Relaxed structures: CdO

The outermost plane of Cd on both faces of a (101) film of CdO was replaced by Mg, Zn or Hg. The film has 24 atoms in its cell. They relaxed, at the in-plane lattice that an earlier step gave it.

A (101) film of CdO, about 10 Å thick, relaxed in PBEsol:
24
Lattice="6.6557 0 0 -0.5264 6.6349 0 0 0 21.9367" pbc="T T F"
O 4.76 3.345 6.611
Cd 3.665 1.682 6.921
O 2.601 6.376 7.141
Cd 0.012 3.277 7.441
Cd 4.016 5.005 7.822
O 1.683 2.215 7.933
Cd 1.449 0.04 8.482
O 6.144 5.134 8.521
O 3.566 4.395 9.942
Cd 2.202 2.8 10.037
O 1.97 0.681 10.565
Cd 5.68 4.557 10.608
Cd 2.894 5.968 11.329
O 0.475 3.209 11.372
Cd 0.242 1.09 11.9
O 5.008 6.13 11.995
O 2.43 5.391 13.415
Cd 0.996 3.851 13.455
O 0.761 1.676 14.003
Cd 4.557 5.521 14.114
Cd 2.432 0.613 14.495
O 5.972 4.149 14.796
Cd 5.435 2.209 15.015
O 4.34 0.546 15.326

A (101) film of CdO, about 10 Å thick, relaxed in r2SCAN:
24
Lattice="6.6557 0 0 -0.5264 6.6349 0 0 0 21.9367" pbc="T T F"
O 4.794 3.301 6.58
Cd 3.684 1.635 6.858
O 2.593 6.332 7.107
Cd 0.064 3.316 7.396
Cd 4.004 4.943 7.793
O 1.73 2.233 7.908
Cd 1.451 0.055 8.454
O 6.144 5.142 8.497
O 3.576 4.383 9.936
Cd 2.221 2.777 10.038
O 1.952 0.658 10.562
Cd 5.695 4.587 10.597
Cd 2.878 5.938 11.34
O 0.493 3.233 11.375
Cd 0.224 1.113 11.899
O 4.998 6.143 12
O 2.43 5.383 13.44
Cd 0.994 3.835 13.483
O 0.714 1.658 14.029
Cd 4.57 5.582 14.143
Cd 2.381 0.575 14.541
O 5.98 4.193 14.83
Cd 5.416 2.255 15.079
O 4.307 0.589 15.356

A (101) film of CdO, about 10 Å thick, with Mg for the outermost Cd, relaxed in PBEsol:
24
Lattice="6.6557 0 0 -0.5264 6.6349 0 0 0 21.7113" pbc="T T F"
O 4.604 3.23 6.706
Mg 3.335 1.871 6.973
O 3.373 0.007 7.182
Cd -0.131 3.123 7.377
Cd 4.101 5.097 7.688
O 1.627 2.211 7.81
O 6.233 5.083 8.416
Cd 1.079 6.553 8.402
O 3.53 4.437 9.802
Cd 2.164 2.846 9.926
O 2.012 0.719 10.452
Cd 5.642 4.522 10.477
Cd 2.932 6.004 11.235
O 0.433 3.171 11.259
Cd 0.28 1.045 11.785
O 5.044 6.088 11.909
Cd 0.839 3.973 13.309
O 2.34 5.442 13.296
O 0.817 1.679 13.902
Cd 4.473 5.429 14.024
Cd 2.576 0.767 14.335
O 5.727 3.883 14.53
Mg 5.765 2.019 14.739
O 4.496 0.66 15.006

A (101) film of CdO, about 10 Å thick, with Mg for the outermost Cd, relaxed in r2SCAN:
24
Lattice="6.6557 0 0 -0.5264 6.6349 0 0 0 21.7113" pbc="T T F"
O 4.6 3.203 6.668
Mg 3.331 1.854 6.912
O 3.387 0.001 7.15
Cd -0.123 3.111 7.327
Cd 4.111 5.078 7.662
O 1.648 2.21 7.777
O 6.25 5.063 8.398
Cd 1.096 6.546 8.387
O 3.523 4.444 9.786
Cd 2.158 2.84 9.906
O 2.006 0.709 10.447
Cd 5.641 4.528 10.466
Cd 2.933 5.998 11.246
O 0.439 3.182 11.264
Cd 0.287 1.051 11.805
O 5.051 6.081 11.926
Cd 0.822 3.98 13.324
O 2.324 5.463 13.314
O 0.797 1.68 13.934
Cd 4.463 5.447 14.05
Cd 2.567 0.78 14.384
O 5.713 3.889 14.561
Mg 5.769 2.037 14.8
O 4.5 0.687 15.043

A (101) film of CdO, about 10 Å thick, with Zn for the outermost Cd, relaxed in PBEsol:
24
Lattice="6.6557 0 0 -0.5264 6.6349 0 0 0 21.7113" pbc="T T F"
O 4.604 3.193 6.739
Zn 3.5 1.782 7.063
O 2.773 6.596 7.173
Cd -0.083 3.129 7.387
Cd 4.054 5.06 7.72
O 1.677 2.18 7.811
O 6.196 5.073 8.39
Cd 0.983 6.598 8.385
O 3.548 4.415 9.832
Cd 2.206 2.802 9.922
O 1.969 0.688 10.46
Cd 5.668 4.536 10.484
Cd 2.906 5.989 11.227
O 0.475 3.202 11.251
Cd 0.238 1.088 11.789
O 5.026 6.11 11.879
Cd 0.935 3.927 13.326
O 2.378 5.452 13.321
O 0.767 1.71 13.9
Cd 4.52 5.465 13.991
Cd 2.528 0.761 14.324
O 5.801 3.929 14.538
Zn 5.6 2.108 14.649
O 4.496 0.697 14.972

A (101) film of CdO, about 10 Å thick, with Zn for the outermost Cd, relaxed in r2SCAN:
24
Lattice="6.6557 0 0 -0.5264 6.6349 0 0 0 21.7113" pbc="T T F"
O 4.614 3.173 6.689
Zn 3.498 1.768 7.005
O 2.784 6.583 7.146
Cd -0.066 3.131 7.33
Cd 4.058 5.032 7.691
O 1.699 2.191 7.785
O 6.209 5.061 8.372
Cd 0.994 6.598 8.364
O 3.548 4.414 9.817
Cd 2.205 2.793 9.912
O 1.96 0.674 10.453
Cd 5.673 4.551 10.474
Cd 2.901 5.974 11.237
O 0.484 3.216 11.258
Cd 0.239 1.097 11.8
O 5.026 6.111 11.894
Cd 0.924 3.927 13.348
O 2.365 5.465 13.339
O 0.745 1.699 13.926
Cd 4.516 5.493 14.021
Cd 2.511 0.76 14.381
O 5.79 3.942 14.566
Zn 5.603 2.122 14.707
O 4.486 0.718 15.022

A (101) film of CdO, about 10 Å thick, with Hg for the outermost Cd, relaxed in PBEsol:
24
Lattice="6.6557 0 0 -0.5264 6.6349 0 0 0 21.7113" pbc="T T F"
O 4.781 3.249 6.527
Hg 3.931 1.475 6.81
O 2.591 6.309 7.041
Cd 0.056 3.315 7.391
Cd 3.954 4.867 7.755
O 1.703 2.23 7.862
Cd 1.368 0.113 8.315
O 6.102 5.172 8.372
O 3.612 4.332 9.881
Cd 2.257 2.728 9.956
O 1.915 0.615 10.448
Cd 5.736 4.623 10.501
Cd 2.838 5.902 11.21
O 0.53 3.275 11.263
Cd 0.188 1.163 11.756
O 4.961 6.193 11.83
O 2.472 5.354 13.34
Cd 1.077 3.777 13.396
O 0.741 1.66 13.849
Cd 4.62 5.658 13.956
Cd 2.389 0.575 14.321
O 5.983 4.216 14.67
Hg 5.169 2.415 14.901
O 4.319 0.641 15.185
